Relaxed structures: CdO

In CdO, every Cd atom was replaced by Ca, Zn or Ba. Each began in the structure of CdO, and the atoms and the lattice relaxed within its symmetry.

CaO (Fm-3m), relaxed in PBEsol (Quantum ESPRESSO):
{"group": "Fm-3m", "cell": {"a": 4.767}, "sites": [["Ca", "4a", 0, 0, 0], ["O", "4b", 0, 0, 0.5]]}

CaO (Fm-3m), relaxed in TPSS (VASP):
{"group": "Fm-3m", "cell": {"a": 4.82}, "sites": [["Ca", "4a", 0, 0, 0], ["O", "4b", 0, 0, 0.5]]}

ZnO (Fm-3m), relaxed in TPSS (VASP):
{"group": "Fm-3m", "cell": {"a": 4.295}, "sites": [["O", "4b", 0, 0, 0.5], ["Zn", "4a", 0, 0, 0]]}

BaO (Fm-3m), relaxed in PBEsol (Quantum ESPRESSO):
{"group": "Fm-3m", "cell": {"a": 5.512}, "sites": [["Ba", "4a", 0, 0, 0], ["O", "4b", 0, 0, 0.5]]}

BaO (Fm-3m), relaxed in TPSS (VASP):
{"group": "Fm-3m", "cell": {"a": 5.544}, "sites": [["Ba", "4a", 0, 0, 0], ["O", "4b", 0, 0, 0.5]]}

CaO (Fm-3m), held on the lattice of CdO, relaxed in PBEsol (Quantum ESPRESSO):
{"group": "Fm-3m", "cell": {"a": 4.703}, "sites": [["Ca", "4a", 0, 0, 0], ["O", "4b", 0, 0, 0.5]]}

CaO (Fm-3m), held on the lattice of CdO, relaxed in PBE (VASP):
{"group": "Fm-3m", "cell": {"a": 4.782}, "sites": [["Ca", "4a", 0, 0, 0], ["O", "4b", 0, 0, 0.5]]}

CaO (Fm-3m), held on the lattice of CdO, relaxed in TPSS (VASP):
{"group": "Fm-3m", "cell": {"a": 4.742}, "sites": [["Ca", "4a", 0, 0, 0], ["O", "4b", 0, 0, 0.5]]}
